Relaxed structures from a DFT study of Cl on Se's site in WSe2 (P63/mmc)

They can include metastable forms and reference structures, such as a clean host or a free molecule. Learned potentials proposed many of the starting structures, and made any amorphous part.

A periodic cell (ClSe35W18, charge +1), relaxed in r2SCAN+rVV10:
54
Lattice="9.9001 0 0 4.95 8.5737 0 0 0 13.1509" pbc="T T T"
Se 1.655 0.951 1.627
Se 4.954 0.952 1.629
Se 8.252 0.951 1.627
Se 3.304 3.81 1.628
Se 6.603 3.81 1.628
Se 9.904 3.811 1.627
Se 4.954 6.668 1.628
Se 8.255 6.668 1.629
Se 11.553 6.668 1.629
W 3.297 1.898 3.287
W 6.597 1.898 3.287
W 9.897 1.898 3.282
W 4.947 4.756 3.288
W 8.247 4.756 3.287
W 11.547 4.756 3.287
W 6.597 7.614 3.287
W 9.897 7.614 3.288
W 13.197 7.614 3.287
Se 1.653 0.953 4.943
Se 4.954 0.952 4.946
Se 8.256 0.953 4.943
Se 3.304 3.809 4.946
Se 6.604 3.809 4.946
Se 9.904 3.807 4.943
Se 4.954 6.668 4.945
Se 8.254 6.667 4.946
Se 11.555 6.667 4.946
Se 3.292 1.901 8.192
Se 6.603 1.901 8.193
Se 4.949 4.76 8.207
Se 8.252 4.755 8.185
Se 11.545 4.753 8.19
Se 6.596 7.621 8.186
Se 9.898 7.617 8.181
Se 13.201 7.62 8.191
Cl 9.896 1.898 8.333
W 4.953 0.954 9.844
W 8.256 6.669 9.844
W 11.554 6.668 9.843
W 1.659 0.949 9.865
W 8.247 0.948 9.864
W 3.291 3.805 9.86
W 6.622 3.806 9.858
W 9.903 3.817 9.864
W 4.957 6.688 9.858
Se 3.297 1.891 11.52
Se 6.598 1.89 11.518
Se 9.896 1.898 11.525
Se 4.952 4.761 11.511
Se 8.261 4.765 11.521
Se 11.538 4.761 11.52
Se 6.612 7.621 11.521
Se 9.899 7.615 11.508
Se 13.188 7.62 11.519

A periodic cell (ClSe35W18, charge -1), relaxed in r2SCAN+rVV10:
54
Lattice="9.9001 0 0 4.95 8.5737 0 0 0 13.1509" pbc="T T T"
Se 1.658 0.949 1.634
Se 4.959 0.948 1.635
Se 8.258 0.948 1.631
Se 3.313 3.81 1.633
Se 6.612 3.807 1.636
Se 9.91 3.809 1.633
Se 4.956 6.661 1.635
Se 8.26 6.662 1.636
Se 11.561 6.663 1.635
W 3.302 1.899 3.296
W 6.604 1.894 3.296
W 9.899 1.898 3.294
W 4.954 4.752 3.3
W 8.256 4.753 3.298
W 11.557 4.752 3.295
W 6.601 7.609 3.295
W 9.904 7.609 3.296
W 13.203 7.614 3.295
Se 1.657 0.949 4.955
Se 4.957 0.949 4.957
Se 8.257 0.949 4.957
Se 3.31 3.804 4.962
Se 6.612 3.803 4.962
Se 9.911 3.809 4.957
Se 4.958 6.666 4.959
Se 8.258 6.665 4.957
Se 11.561 6.664 4.959
Cl 9.601 2.06 7.916
Se 3.239 1.872 8.238
Se 6.582 1.89 8.225
Se 4.954 4.748 8.22
Se 11.574 4.726 8.211
Se 8.267 4.765 8.217
Se 9.897 7.623 8.203
Se 13.249 7.61 8.205
Se 6.606 7.686 8.264
W 8.374 0.998 9.813
W 9.935 3.659 9.819
W 11.563 6.686 9.842
W 4.939 0.941 9.883
W 3.331 3.77 9.885
W 6.62 3.808 9.863
W 4.995 6.659 9.886
W 8.28 6.675 9.887
W 1.676 0.947 10.026
Se 6.667 1.871 11.486
Se 4.97 4.744 11.539
Se 8.328 4.711 11.486
Se 11.532 4.737 11.484
Se 9.935 7.603 11.532
Se 13.219 7.641 11.494
Se 3.349 1.896 11.602
Se 9.905 1.876 11.603
Se 6.634 7.568 11.588

A periodic cell (ClSe35W18, charge -1, atomic moments summing to 1.7 μB), relaxed in r2SCAN+rVV10:
54
Lattice="9.9001 0 0 4.95 8.5737 0 0 0 13.1509" pbc="T T T"
Se 1.654 0.95 1.62
Se 4.953 0.949 1.625
Se 8.251 0.95 1.616
Se 3.299 3.809 1.618
Se 6.604 3.809 1.624
Se 9.904 3.809 1.625
Se 4.954 6.666 1.625
Se 8.251 6.667 1.622
Se 11.554 6.666 1.623
W 3.297 1.906 3.285
W 6.605 1.897 3.287
W 9.894 1.894 3.283
W 4.943 4.752 3.287
W 8.25 4.762 3.288
W 11.553 4.757 3.289
W 6.601 7.616 3.289
W 9.896 7.611 3.288
W 13.2 7.623 3.286
Se 6.605 3.808 4.949
Se 1.653 0.955 4.95
Se 4.952 0.951 4.951
Se 8.254 0.952 4.956
Se 3.3 3.807 4.955
Se 9.903 3.805 4.952
Se 4.952 6.665 4.951
Se 8.252 6.667 4.954
Se 11.555 6.668 4.953
Se 8.227 4.772 8.143
Se 3.294 1.898 8.193
Se 6.619 1.886 8.189
Se 11.541 4.743 8.202
Se 4.962 4.77 8.225
Se 6.598 7.606 8.161
Se 9.896 7.614 8.198
Se 13.189 7.618 8.164
Cl 9.912 1.909 8.267
W 4.956 0.963 9.848
W 8.23 6.646 9.848
W 11.566 6.66 9.849
W 1.699 0.888 9.874
W 8.236 0.901 9.871
W 3.304 3.796 9.857
W 6.657 3.798 9.859
W 9.834 3.905 9.879
W 4.942 6.727 9.859
Se 3.304 1.899 11.527
Se 6.61 1.884 11.528
Se 9.912 1.921 11.487
Se 4.963 4.77 11.495
Se 11.55 4.753 11.521
Se 6.616 7.605 11.546
Se 9.898 7.616 11.506
Se 13.178 7.617 11.548
Se 8.232 4.792 11.563

A periodic cell (ClSe35W18, atomic moments summing to 0.9 μB), relaxed in r2SCAN+rVV10:
54
Lattice="9.9001 0 0 4.95 8.5737 0 0 0 13.1509" pbc="T T T"
Se 1.655 0.949 1.622
Se 4.953 0.95 1.626
Se 8.252 0.951 1.62
Se 3.303 3.809 1.623
Se 6.604 3.808 1.624
Se 9.904 3.81 1.625
Se 4.953 6.666 1.627
Se 8.252 6.667 1.625
Se 11.554 6.666 1.624
W 3.296 1.901 3.286
W 6.603 1.899 3.287
W 9.898 1.895 3.283
W 4.948 4.752 3.287
W 8.248 4.758 3.288
W 11.552 4.758 3.288
W 6.6 7.616 3.288
W 9.899 7.611 3.287
W 13.197 7.621 3.287
Se 1.652 0.952 4.949
Se 4.952 0.95 4.949
Se 6.604 3.807 4.95
Se 9.905 3.805 4.949
Se 4.952 6.666 4.948
Se 8.253 6.666 4.95
Se 8.256 0.954 4.951
Se 3.302 3.808 4.951
Se 11.555 6.667 4.95
Se 3.282 1.895 8.194
Se 6.601 1.894 8.178
Se 4.956 4.768 8.223
Se 8.245 4.755 8.174
Se 11.557 4.758 8.185
Se 6.607 7.621 8.177
Se 9.896 7.616 8.191
Se 13.193 7.63 8.18
Cl 9.886 1.921 8.276
W 4.951 0.959 9.848
W 11.562 6.668 9.845
W 1.679 0.916 9.882
W 8.211 0.939 9.872
W 3.286 3.798 9.858
W 6.636 3.783 9.858
W 9.903 3.843 9.858
W 4.957 6.721 9.859
W 8.247 6.657 9.85
Se 3.297 1.891 11.53
Se 6.593 1.887 11.539
Se 9.897 1.9 11.506
Se 4.957 4.768 11.495
Se 8.259 4.763 11.528
Se 11.548 4.765 11.521
Se 6.623 7.608 11.54
Se 9.898 7.614 11.508
Se 13.182 7.622 11.532

A periodic cell (ClSe35W18, atomic moments summing to 0.9 μB), relaxed in r2SCAN+rVV10:
54
Lattice="9.9001 0 0 4.95 8.5737 0 0 0 13.1509" pbc="T T T"
Se 1.655 0.949 1.635
Se 4.955 0.949 1.637
Se 8.254 0.95 1.635
Se 3.305 3.809 1.636
Se 6.605 3.808 1.637
Se 9.905 3.809 1.637
Se 4.954 6.665 1.638
Se 8.255 6.665 1.638
Se 11.556 6.666 1.637
W 3.299 1.899 3.298
W 6.602 1.898 3.299
W 9.9 1.897 3.296
W 4.95 4.754 3.299
W 8.251 4.756 3.3
W 11.552 4.756 3.3
W 6.6 7.614 3.3
W 9.901 7.612 3.299
W 13.2 7.616 3.299
Se 4.954 0.95 4.961
Se 1.653 0.951 4.961
Se 8.257 0.952 4.961
Se 3.305 3.806 4.962
Se 6.605 3.806 4.962
Se 9.906 3.805 4.961
Se 4.955 6.665 4.962
Se 8.255 6.666 4.961
Se 11.556 6.666 4.962
Se 3.282 1.88 8.219
Se 6.603 1.891 8.194
Cl 9.803 1.967 8.194
Se 11.574 4.747 8.191
Se 4.968 4.75 8.213
Se 8.255 4.753 8.181
Se 6.614 7.628 8.204
Se 9.905 7.61 8.201
Se 13.224 7.615 8.193
W 9.911 3.815 9.849
W 11.573 6.661 9.845
W 1.718 0.895 9.948
W 4.968 0.949 9.863
W 8.262 0.954 9.851
W 3.313 3.796 9.864
W 6.637 3.791 9.861
W 8.264 6.643 9.866
W 4.979 6.675 9.864
Se 6.63 1.88 11.526
Se 9.927 1.89 11.506
Se 8.283 4.739 11.528
Se 4.971 4.75 11.518
Se 11.559 4.753 11.514
Se 9.92 7.602 11.516
Se 13.21 7.621 11.513
Se 3.34 1.898 11.557
Se 6.636 7.57 11.563

A periodic cell (ClSe35W18, charge -1, atomic moments summing to 1.7 μB), relaxed in r2SCAN+rVV10:
54
Lattice="9.9001 0 0 4.95 8.5737 0 0 0 13.1509" pbc="T T T"
Se 1.65 0.929 1.65
Se 8.243 0.932 1.646
Se 4.946 0.927 1.657
Se 3.292 3.79 1.651
Se 6.598 3.787 1.653
Se 9.897 3.787 1.658
Se 4.946 6.644 1.661
Se 8.243 6.649 1.654
Se 11.549 6.647 1.652
W 3.288 1.887 3.317
W 6.599 1.881 3.318
W 9.891 1.867 3.315
W 4.94 4.724 3.319
W 8.239 4.742 3.319
W 11.547 4.742 3.32
W 6.596 7.601 3.32
W 9.893 7.586 3.319
W 13.188 7.608 3.318
Se 1.65 0.933 4.984
Se 4.946 0.929 4.981
Se 8.247 0.934 4.988
Se 3.292 3.789 4.987
Se 6.601 3.786 4.984
Se 9.898 3.783 4.981
Se 4.945 6.644 4.979
Se 8.244 6.647 4.985
Se 11.551 6.648 4.986
Cl 9.908 1.8 8.198
Se 3.296 1.924 8.218
Se 6.614 1.919 8.209
Se 4.96 4.791 8.243
Se 8.261 4.769 8.214
Se 11.538 4.761 8.232
Se 6.609 7.623 8.191
Se 9.9 7.626 8.227
Se 13.189 7.63 8.203
W 1.674 0.926 9.882
W 8.245 0.946 9.877
W 4.962 0.977 9.869
W 3.302 3.829 9.884
W 6.636 3.819 9.885
W 4.957 6.736 9.884
W 8.236 6.682 9.889
W 11.569 6.678 9.886
W 9.892 3.928 9.963
Se 3.301 1.915 11.539
Se 6.613 1.909 11.545
Se 9.908 1.94 11.512
Se 4.961 4.792 11.53
Se 9.902 7.642 11.54
Se 8.228 4.815 11.59
Se 11.581 4.797 11.581
Se 6.613 7.646 11.567
Se 13.193 7.655 11.56

A periodic cell (ClSe75W38, charge +1), relaxed in r2SCAN+rVV10:
114
Lattice="-11.5501 -8.5737 0 -13.2001 5.7158 0 -6.6001 0 -13.1509" pbc="T T T"
Se -16.5 -7.622 -11.531
Se -24.751 -4.763 -11.529
Se -21.451 -4.763 -11.529
Se -18.15 -4.762 -11.531
Se -14.851 -4.764 -11.53
Se -26.401 -1.905 -11.53
Se -23.101 -1.905 -11.53
Se -19.801 -1.906 -11.53
Se -16.501 -1.906 -11.529
Se -13.201 -1.906 -11.529
Se -9.901 -1.906 -11.529
Se -24.751 0.952 -11.53
Se -21.451 0.952 -11.53
Se -18.151 0.952 -11.53
Se -14.851 0.952 -11.529
Se -11.55 0.952 -11.529
Se -8.251 0.952 -11.531
Se -19.801 3.81 -11.53
Se -16.501 3.81 -11.529
W -18.15 -6.668 -9.87
W -14.85 -6.668 -9.865
W -26.4 -3.81 -9.865
W -23.1 -3.81 -9.865
W -19.799 -3.81 -9.865
W -16.5 -3.81 -9.865
W -13.199 -3.81 -9.865
W -24.75 -0.952 -9.865
W -21.45 -0.952 -9.866
W -18.15 -0.952 -9.865
W -14.85 -0.952 -9.865
W -11.549 -0.952 -9.865
W -8.25 -0.952 -9.865
W -23.1 1.906 -9.865
W -19.8 1.906 -9.865
W -16.5 1.906 -9.865
W -13.2 1.906 -9.865
W -9.899 1.906 -9.865
W -18.151 4.764 -9.865
Se -16.503 -7.62 -8.202
Se -21.451 -4.763 -8.202
Se -18.15 -4.766 -8.202
Se -14.85 -4.763 -8.201
Se -11.55 -4.763 -8.201
Se -26.401 -1.905 -8.201
Se -23.1 -1.905 -8.201
Se -19.8 -1.906 -8.202
Se -16.5 -1.906 -8.201
Se -13.2 -1.905 -8.201
Se -9.9 -1.905 -8.201
Se -21.451 0.952 -8.201
Se -18.151 0.952 -8.202
Se -14.85 0.952 -8.201
Se -11.55 0.953 -8.201
Se -8.248 0.954 -8.202
Se -19.801 3.81 -8.202
Se -16.501 3.811 -8.202
Se -13.201 3.811 -8.201
Se -14.858 -6.673 -4.961
Se -11.549 -6.672 -4.962
Se -23.09 -3.816 -4.959
Se -19.794 -3.815 -4.961
Se -16.509 -3.816 -4.962
Se -13.212 -3.818 -4.958
Se -9.907 -3.811 -4.962
Se -14.855 -0.953 -4.964
Se -11.558 -0.957 -4.965
Se -21.45 -0.949 -4.963
Se -18.153 -0.946 -4.965
Se -8.253 -0.945 -4.962
Se -4.952 -0.944 -4.961
Se -19.803 1.918 -4.959
Se -16.501 1.908 -4.964
Se -13.201 1.902 -4.965
Se -9.894 1.901 -4.962
Se -14.845 4.76 -4.964
Cl -18.154 -6.671 -4.839
W -13.204 -7.624 -3.3
W -21.434 -4.774 -3.292
W -18.152 -4.761 -3.282
W -14.87 -4.774 -3.291
W -11.558 -4.768 -3.297
W -8.253 -4.759 -3.297
W -23.097 -1.909 -3.297
W -19.8 -1.907 -3.301
W -16.507 -1.908 -3.301
W -13.209 -1.91 -3.298
W -9.903 -1.904 -3.3
W -6.603 -1.886 -3.292
W -11.549 0.949 -3.301
W -18.153 0.959 -3.298
W -14.853 0.952 -3.299
W -8.255 0.95 -3.282
W -4.949 0.951 -3.281
W -16.502 3.814 -3.301
W -13.196 3.805 -3.298
Se -14.85 -6.679 -1.623
Se -11.55 -6.673 -1.632
Se -23.094 -3.814 -1.633
Se -19.793 -3.805 -1.624
Se -16.511 -3.806 -1.623
Se -13.208 -3.815 -1.632
Se -9.906 -3.809 -1.633
Se -6.602 -3.802 -1.633
Se -14.857 -0.953 -1.633
Se -11.556 -0.956 -1.633
Se -21.448 -0.95 -1.633
Se -18.152 -0.947 -1.633
Se -8.261 -0.947 -1.625
Se -4.943 -0.947 -1.624
Se -16.499 1.909 -1.633
Se -13.199 1.901 -1.633
Se -9.901 1.895 -1.625
Se -6.601 1.905 -1.619
Se -14.846 4.761 -1.633

A periodic cell (ClSe75W38, charge -1, atomic moments summing to 1.7 μB), relaxed in r2SCAN+rVV10:
114
Lattice="-11.5501 -8.5737 0 -13.2001 5.7158 0 -6.6001 0 -13.1509" pbc="T T T"
Se -16.499 -7.622 -11.527
Se -24.75 -4.764 -11.527
Se -21.45 -4.763 -11.526
Se -18.15 -4.761 -11.529
Se -14.851 -4.762 -11.525
Se -26.402 -1.904 -11.525
Se -23.101 -1.905 -11.527
Se -19.8 -1.906 -11.527
Se -16.5 -1.905 -11.526
Se -13.2 -1.904 -11.524
Se -9.9 -1.904 -11.525
Se -24.751 0.953 -11.526
Se -21.45 0.952 -11.527
Se -18.15 0.951 -11.526
Se -14.85 0.953 -11.527
Se -11.551 0.955 -11.527
Se -8.251 0.953 -11.53
Se -19.801 3.811 -11.528
Se -16.501 3.811 -11.527
W -18.151 -6.666 -9.864
W -14.852 -6.664 -9.858
W -26.401 -3.81 -9.859
W -23.1 -3.808 -9.859
W -19.798 -3.81 -9.858
W -16.501 -3.808 -9.858
W -13.2 -3.809 -9.858
W -24.751 -0.95 -9.859
W -21.449 -0.951 -9.86
W -18.149 -0.953 -9.859
W -14.851 -0.95 -9.858
W -11.55 -0.947 -9.859
W -8.248 -0.947 -9.86
W -23.1 1.908 -9.86
W -19.799 1.908 -9.86
W -16.5 1.909 -9.859
W -13.2 1.907 -9.858
W -9.898 1.906 -9.86
W -18.15 4.764 -9.859
Se -16.504 -7.62 -8.192
Se -21.451 -4.764 -8.193
Se -18.151 -4.767 -8.19
Se -14.852 -4.763 -8.191
Se -11.55 -4.763 -8.193
Se -26.402 -1.906 -8.192
Se -23.101 -1.905 -8.193
Se -19.801 -1.905 -8.192
Se -16.501 -1.906 -8.19
Se -13.201 -1.904 -8.192
Se -9.901 -1.903 -8.193
Se -21.45 0.953 -8.194
Se -18.151 0.952 -8.193
Se -14.852 0.952 -8.191
Se -11.55 0.954 -8.19
Se -8.249 0.955 -8.191
Se -19.802 3.811 -8.192
Se -16.502 3.811 -8.192
Se -13.201 3.811 -8.191
Se -14.856 -6.678 -4.959
Se -11.552 -6.673 -4.962
Se -19.815 -3.801 -5.002
Se -16.517 -3.818 -4.952
Se -13.209 -3.817 -4.958
Se -9.904 -3.811 -4.961
Se -21.451 -0.952 -4.961
Se -18.155 -0.952 -4.961
Se -14.857 -0.958 -4.961
Se -11.551 -0.954 -4.96
Se -8.25 -0.951 -4.981
Se -4.949 -0.96 -4.989
Se -16.5 1.901 -4.961
Se -13.195 1.901 -4.964
Se -9.881 1.898 -4.959
Se -14.849 4.76 -4.961
Cl -18.139 -6.667 -4.903
Se -23.087 -3.821 -4.947
Se -19.804 1.923 -4.947
W -13.207 -7.623 -3.296
W -21.409 -4.762 -3.29
W -14.86 -4.779 -3.292
W -11.555 -4.768 -3.295
W -8.259 -4.765 -3.295
W -18.216 -4.684 -3.268
W -23.103 -1.903 -3.294
W -19.808 -1.928 -3.297
W -16.509 -1.915 -3.295
W -13.207 -1.912 -3.296
W -9.889 -1.9 -3.299
W -6.602 -1.867 -3.294
W -14.846 0.947 -3.296
W -8.259 0.909 -3.282
W -4.918 0.892 -3.279
W -18.148 0.953 -3.295
W -11.542 0.952 -3.297
W -16.515 3.811 -3.299
W -13.203 3.796 -3.295
Se -6.588 1.922 -1.656
Se -14.85 -6.677 -1.622
Se -11.554 -6.673 -1.626
Se -23.092 -3.819 -1.639
Se -19.817 -3.784 -1.579
Se -16.507 -3.809 -1.621
Se -13.207 -3.815 -1.629
Se -9.905 -3.809 -1.631
Se -6.604 -3.796 -1.64
Se -21.451 -0.952 -1.63
Se -18.157 -0.952 -1.629
Se -14.856 -0.956 -1.629
Se -11.551 -0.954 -1.634
Se -4.937 -0.961 -1.601
Se -8.261 -0.95 -1.608
Se -16.498 1.904 -1.633
Se -13.195 1.9 -1.628
Se -9.888 1.894 -1.623
Se -14.851 4.76 -1.632

A periodic cell (ClSe75W38, atomic moments summing to 0.8 μB), relaxed in r2SCAN+rVV10:
114
Lattice="-11.5501 -8.5737 0 -13.2001 5.7158 0 -6.6001 0 -13.1509" pbc="T T T"
Se -16.499 -7.622 -11.529
Se -24.75 -4.764 -11.527
Se -21.45 -4.763 -11.527
Se -18.15 -4.762 -11.528
Se -14.85 -4.763 -11.527
Se -26.401 -1.905 -11.527
Se -23.101 -1.905 -11.526
Se -19.801 -1.906 -11.527
Se -16.5 -1.905 -11.526
Se -13.2 -1.905 -11.526
Se -9.9 -1.905 -11.526
Se -24.75 0.953 -11.527
Se -21.45 0.952 -11.527
Se -18.15 0.952 -11.527
Se -14.85 0.953 -11.526
Se -11.55 0.953 -11.527
Se -8.251 0.952 -11.53
Se -19.801 3.81 -11.527
Se -16.501 3.811 -11.527
W -18.15 -6.668 -9.866
W -14.85 -6.667 -9.861
W -26.4 -3.81 -9.861
W -23.099 -3.81 -9.861
W -19.8 -3.81 -9.861
W -16.499 -3.81 -9.861
W -13.199 -3.809 -9.861
W -24.75 -0.951 -9.861
W -21.449 -0.951 -9.861
W -18.15 -0.952 -9.861
W -14.849 -0.951 -9.86
W -11.55 -0.949 -9.861
W -8.249 -0.949 -9.862
W -23.099 1.907 -9.861
W -19.799 1.906 -9.861
W -16.499 1.908 -9.861
W -13.199 1.906 -9.86
W -9.9 1.907 -9.861
W -18.15 4.765 -9.862
Se -16.503 -7.62 -8.197
Se -21.451 -4.764 -8.197
Se -18.15 -4.767 -8.196
Se -14.85 -4.763 -8.196
Se -11.55 -4.763 -8.195
Se -26.401 -1.906 -8.195
Se -23.101 -1.905 -8.196
Se -19.801 -1.906 -8.195
Se -16.5 -1.906 -8.196
Se -13.2 -1.905 -8.195
Se -9.901 -1.905 -8.196
Se -21.45 0.953 -8.196
Se -18.15 0.953 -8.195
Se -14.851 0.953 -8.195
Se -11.55 0.953 -8.193
Se -8.249 0.954 -8.196
Se -19.801 3.811 -8.196
Se -16.501 3.811 -8.195
Se -13.2 3.811 -8.195
Se -14.862 -6.672 -4.96
Se -11.551 -6.67 -4.962
Se -23.089 -3.817 -4.957
Se -19.8 -3.816 -4.967
Se -16.501 -3.812 -4.967
Se -13.208 -3.816 -4.958
Se -9.902 -3.809 -4.961
Se -21.45 -0.952 -4.966
Se -14.854 -0.951 -4.966
Se -11.556 -0.955 -4.963
Se -18.155 -0.948 -4.964
Se -8.256 -0.939 -4.962
Se -4.943 -0.942 -4.968
Se -16.502 1.907 -4.962
Se -13.199 1.905 -4.965
Se -9.897 1.903 -4.972
Se -14.847 4.764 -4.96
Cl -18.16 -6.654 -4.884
Se -19.804 1.928 -4.948
W -13.206 -7.62 -3.297
W -21.436 -4.78 -3.294
W -14.867 -4.769 -3.292
W -11.553 -4.767 -3.295
W -8.255 -4.768 -3.295
W -18.151 -4.744 -3.29
W -23.099 -1.906 -3.296
W -19.804 -1.915 -3.3
W -16.504 -1.911 -3.302
W -13.21 -1.907 -3.298
W -9.901 -1.901 -3.297
W -6.596 -1.867 -3.29
W -8.284 0.948 -3.278
W -4.924 0.93 -3.27
W -18.149 0.953 -3.297
W -14.85 0.951 -3.298
W -11.544 0.954 -3.3
W -16.504 3.813 -3.297
W -13.196 3.803 -3.296
Se -14.85 -6.675 -1.617
Se -11.55 -6.67 -1.629
Se -23.092 -3.815 -1.633
Se -19.793 -3.81 -1.622
Se -16.51 -3.806 -1.624
Se -13.206 -3.812 -1.631
Se -9.902 -3.808 -1.631
Se -6.603 -3.795 -1.64
Se -21.447 -0.955 -1.629
Se -18.155 -0.952 -1.634
Se -14.857 -0.952 -1.631
Se -11.556 -0.953 -1.632
Se -4.933 -0.953 -1.611
Se -8.265 -0.944 -1.62
Se -16.5 1.906 -1.632
Se -13.199 1.903 -1.63
Se -9.904 1.896 -1.614
Se -6.6 1.903 -1.636
Se -14.847 4.763 -1.631

A periodic cell (ClSe35W18, charge +1), relaxed in HSE06:
54
Lattice="9.9001 0 0 4.95 8.5737 0 0 0 13.1509" pbc="T T T"
Se 1.655 0.95 1.636
Se 4.953 0.951 1.638
Se 8.251 0.95 1.636
Se 3.303 3.809 1.637
Se 6.602 3.809 1.637
Se 9.903 3.811 1.636
Se 4.953 6.667 1.638
Se 8.254 6.667 1.639
Se 11.553 6.667 1.639
W 3.298 1.899 3.287
W 6.598 1.899 3.287
W 9.898 1.899 3.282
W 4.948 4.756 3.287
W 8.248 4.756 3.287
W 11.548 4.756 3.287
W 6.598 7.614 3.287
W 9.898 7.614 3.288
W 13.198 7.614 3.287
Se 1.652 0.952 4.933
Se 4.953 0.951 4.936
Se 8.255 0.952 4.933
Se 3.303 3.808 4.936
Se 6.604 3.808 4.936
Se 9.903 3.807 4.934
Se 4.953 6.667 4.936
Se 8.252 6.666 4.936
Se 11.553 6.666 4.936
Se 3.293 1.902 8.202
Se 6.604 1.902 8.202
Se 4.95 4.761 8.216
Se 8.253 4.755 8.195
Se 11.546 4.754 8.2
Se 6.597 7.622 8.196
Se 9.899 7.618 8.19
Se 13.202 7.62 8.2
Cl 9.897 1.899 8.343
W 4.952 0.953 9.844
W 8.255 6.668 9.844
W 11.553 6.667 9.843
W 1.659 0.948 9.865
W 8.246 0.947 9.864
W 3.291 3.804 9.86
W 6.621 3.805 9.858
W 9.902 3.816 9.864
W 4.957 6.687 9.858
Se 3.298 1.891 11.511
Se 6.599 1.89 11.509
Se 9.897 1.899 11.515
Se 4.953 4.761 11.501
Se 8.261 4.766 11.512
Se 11.539 4.762 11.511
Se 6.613 7.621 11.512
Se 9.9 7.616 11.498
Se 13.189 7.621 11.509

A periodic cell (ClSe35W18, net moment 1 μB), relaxed in HSE06:
54
Lattice="9.9001 0 0 4.95 8.5737 0 0 0 13.1509" pbc="T T T"
Se 1.654 0.95 1.636
Se 4.954 0.951 1.637
Se 8.253 0.95 1.636
Se 3.304 3.809 1.638
Se 6.603 3.81 1.638
Se 9.904 3.81 1.636
Se 4.953 6.667 1.638
Se 8.255 6.666 1.639
Se 11.554 6.667 1.638
W 3.297 1.897 3.287
W 6.598 1.898 3.287
W 9.898 1.898 3.284
W 4.947 4.756 3.288
W 8.248 4.755 3.288
W 11.548 4.756 3.287
W 6.598 7.613 3.288
W 9.898 7.614 3.288
W 13.198 7.613 3.288
Se 1.652 0.951 4.936
Se 4.953 0.951 4.937
Se 8.256 0.951 4.935
Se 3.304 3.807 4.938
Se 6.603 3.808 4.937
Se 9.905 3.806 4.936
Se 4.954 6.667 4.937
Se 8.254 6.666 4.937
Se 11.554 6.666 4.937
Se 3.282 1.903 8.209
Se 6.585 1.907 8.182
Se 4.956 4.758 8.218
Se 8.245 4.757 8.194
Se 11.553 4.766 8.2
Se 6.605 7.616 8.203
Se 9.892 7.623 8.208
Se 13.201 7.627 8.213
Cl 9.87 1.926 8.273
W 11.554 6.673 9.846
W 1.717 0.908 9.902
W 4.953 0.968 9.85
W 8.192 0.974 9.864
W 3.295 3.821 9.854
W 6.622 3.795 9.855
W 9.903 3.833 9.852
W 4.964 6.672 9.858
W 8.25 6.66 9.855
Se 3.311 1.906 11.524
Se 6.586 1.895 11.529
Se 9.908 1.883 11.483
Se 4.957 4.757 11.497
Se 8.265 4.753 11.508
Se 11.542 4.767 11.503
Se 6.613 7.583 11.53
Se 9.898 7.619 11.496
Se 13.195 7.621 11.498

A periodic cell (ClSe35W18, charge -1, net moment 2 μB), relaxed in HSE06:
54
Lattice="9.9001 0 0 4.95 8.5737 0 0 0 13.1509" pbc="T T T"
Se 1.654 0.95 1.632
Se 4.953 0.949 1.633
Se 8.252 0.95 1.631
Se 3.301 3.809 1.635
Se 6.602 3.808 1.636
Se 9.902 3.81 1.635
Se 4.951 6.666 1.637
Se 8.254 6.668 1.636
Se 11.553 6.666 1.634
W 3.298 1.898 3.286
W 6.599 1.897 3.286
W 9.898 1.897 3.282
W 4.947 4.755 3.288
W 8.247 4.758 3.288
W 11.547 4.758 3.288
W 6.598 7.616 3.287
W 9.9 7.615 3.287
W 13.197 7.616 3.287
Se 1.652 0.952 4.937
Se 4.954 0.951 4.94
Se 8.255 0.952 4.938
Se 3.302 3.807 4.938
Se 6.603 3.806 4.938
Se 9.902 3.806 4.938
Se 4.952 6.666 4.938
Se 8.253 6.669 4.938
Se 11.554 6.667 4.941
Se 3.305 1.884 8.219
Se 6.636 1.895 8.241
Se 11.554 4.75 8.209
Se 4.95 4.763 8.207
Se 8.212 4.797 8.167
Se 6.584 7.599 8.175
Se 9.901 7.61 8.217
Se 13.196 7.58 8.165
Cl 9.91 1.911 8.269
W 8.266 0.828 9.871
W 1.683 0.872 9.869
W 4.964 0.947 9.855
W 3.326 3.81 9.853
W 6.618 3.863 9.857
W 9.84 3.979 9.89
W 4.942 6.673 9.855
W 8.219 6.663 9.854
W 11.574 6.653 9.854
Se 9.903 1.949 11.449
Se 3.308 1.893 11.498
Se 6.631 1.903 11.485
Se 4.949 4.761 11.508
Se 11.575 4.759 11.518
Se 6.595 7.606 11.533
Se 9.902 7.615 11.5
Se 13.188 7.584 11.548
Se 8.202 4.816 11.554

A periodic cell (ClSe35W18, net moment 1 μB), relaxed in HSE06:
54
Lattice="9.9001 0 0 4.95 8.5737 0 0 0 13.1509" pbc="T T T"
Se 8.253 0.95 1.636
Se 1.654 0.95 1.635
Se 4.954 0.95 1.637
Se 3.303 3.808 1.637
Se 6.604 3.808 1.638
Se 9.903 3.81 1.636
Se 4.954 6.666 1.638
Se 8.254 6.667 1.638
Se 11.552 6.666 1.639
W 3.298 1.898 3.287
W 6.598 1.897 3.288
W 9.898 1.898 3.283
W 4.948 4.755 3.288
W 8.248 4.756 3.288
W 11.548 4.755 3.288
W 6.598 7.614 3.287
W 9.898 7.614 3.289
W 13.199 7.614 3.288
Se 1.652 0.952 4.936
Se 4.954 0.951 4.938
Se 8.256 0.951 4.936
Se 3.304 3.807 4.937
Se 6.604 3.807 4.938
Se 9.903 3.806 4.936
Se 4.954 6.666 4.937
Se 8.253 6.667 4.938
Se 11.554 6.666 4.938
Se 3.296 1.898 8.206
Se 6.626 1.892 8.233
Se 4.949 4.756 8.217
Se 8.248 4.783 8.197
Se 11.556 4.75 8.188
Se 6.588 7.624 8.202
Se 9.911 7.622 8.206
Se 13.204 7.574 8.156
Cl 9.892 1.92 8.304
W 8.255 6.682 9.848
W 11.578 6.653 9.846
W 8.239 0.81 9.88
W 1.649 0.956 9.855
W 4.956 0.959 9.851
W 3.292 3.801 9.858
W 6.624 3.841 9.858
W 9.917 3.895 9.874
W 4.938 6.679 9.856
Se 3.289 1.887 11.505
Se 6.612 1.904 11.496
Se 9.859 1.918 11.477
Se 4.952 4.757 11.499
Se 8.242 4.795 11.518
Se 11.552 4.762 11.528
Se 6.6 7.634 11.501
Se 9.907 7.62 11.494
Se 13.185 7.568 11.557
